Sr3SnTe4 (Pm-3m)

Sr3SnTe4 was modelled from SnTe (Fm-3m) by replacing 75% of the Sn by Sr in an ordered pattern.

The geometry is from PBEsol (VASP, 450 eV cutoff) under symmetry constraints. Single-point runs followed with the hybrid PBE0 (PySCF). Values from the machine-learned potential PET-OMAD-S and r2SCAN (VASP) follow a separate relaxation.

Computing times, on virtual CPUs of a shared Intel Xeon server
Method | k-points | One run
PBEsol (VASP) | 4×4×4 | not given
r2SCAN (VASP) | 4×4×4 | not given
PBE0 (PySCF) | 2×2×2 | 32 min on 1 CPU
PET-OMAD-S | n/a | under 1 s on 1 CPU
One run is the wall time to compute the 8-atom cell from scratch, at fixed geometry with those k-points, plus any analysis of its bands, orbitals and charges, which differs between methods.

A machine-learned potential finds that this structure, once disturbed, distorts and gains at least 8 meV per atom. Spin-orbit coupling is left out of the properties listed below, though the crystal holds Te.

The crystal is cubic, Pm-3m (No. 221), with a = 6.551 Å. Its sites are Sr 3d (0, 0, 1/2); Sn 1b (1/2, 1/2, 1/2); Te 3c (0, 1/2, 1/2), 1a (0, 0, 0). Sr has 6 Te at 3.28 Å; Sn has 6 Te at 3.28 Å.

At 0 K, PBEsol finds it unstable, with imaginary vibration at the zone centre (down to 49i cm⁻¹).

Property | PBEsol | PBE0 | PET-OMAD-S | r2SCAN
Band gap (eV) | 0.68 | 1.39 | n/a | 0.86
Formation energy (eV/atom) | −1.342 | n/a | −1.366 | −1.568
Volume per atom (Å³) | 35.15 | n/a | 34.81 | 36.64
Bulk modulus (GPa) | 37 | n/a | 37 | n/a
Harmonic-mean electron mass (m_e) | 0.114 | n/a | n/a | 0.128
Harmonic-mean hole mass (m_e) | 0.09 | n/a | n/a | 0.10
Shear modulus (GPa) | 21 | n/a | 21 | n/a
Debye temperature from elasticity (K) | 201 | n/a | 201 | n/a

In PBEsol the gap is direct in this ordered cell; the valence edge is mainly Te p and Sn s; the conduction edge is mainly Sn p.